Computed properties of MgAgHf2Zr2Pd2 (P4mm)

MgAgHf2Zr2Pd2 was built from MgHfZrPd (P4mm) by making a 1 + 1 superlattice of Mg and Ag (001) planes.

VASP relaxed the cell in r2SCAN, with PBE PAW potentials (Mg, Zr_sv, Pd, Ag, Hf_pv), a 450 eV cutoff, Gaussian smearing of 0.1 eV. That geometry also served for the hybrid HSE06 (VASP). A copy was also relaxed with PBEsol (VASP) and the machine-learned potential PET-MAD-S 1.6.

Computing times, on virtual CPUs of a shared Intel Xeon server
Method | k-points | One run
r2SCAN (VASP) | 11×11×3 | not given
r2SCAN (GPAW) | 11×11×3 | 5.4 min on 8 CPUs
PBEsol (VASP) | 11×11×3 | not given
MS-PBEl (VASP) | 11×11×3 | not given
SCAN (GPAW) | 11×11×3 | 4.2 min on 8 CPUs
HSE06 (VASP) | 10×10×4 | not given
PET-MAD-S 1.6 | n/a | under 1 s on 1 CPU
One run is the wall time to compute the 8-atom cell from scratch, at fixed geometry with those k-points, plus any analysis of its bands, orbitals and charges, which differs between methods. HSE06 (VASP) takes its exact exchange from every second k-point along each axis.

HSE06 tends to make a metal's bands too wide and its moments too large, so a GGA is often nearer to measurement. The density of states is a broadened average over interpolated bands, and can be 20% or more from the value at the Fermi level itself.

Method | Formation energy (eV/atom) | Volume per atom (Å³) | Bulk modulus (GPa) | Density of states within 0.4 eV of E_F (states/eV per atom)
r2SCAN | −0.419 | 19.42 | n/a | 0.51
HSE06 | n/a | n/a | n/a | 0.42
PBEsol | −0.412 | 18.92 | n/a | 0.53
PET-MAD-S 1.6 | −0.378 | 19.57 | 87 | n/a

It has no band gap in r2SCAN. It has none in HSE06 either.

At 0 K, PET-MAD-S 1.6 finds no imaginary vibration in a supercell of 32 atoms.

The crystal is tetragonal (P4mm). Its primitive cell in POSCAR format:
MgAgHf2Zr2Pd2
1.0
3.3307 0 0
0 3.3307 0
0 0 14.0045
Ag Mg Zr Pd Hf
1 1 2 2 2
Direct
0 0 0.4871
0 0 0.0016
0.5 0.5 0.3636
0.5 0.5 0.8473
0.5 0.5 0.1112
0.5 0.5 0.6028
0 0 0.2226
0 0 0.7035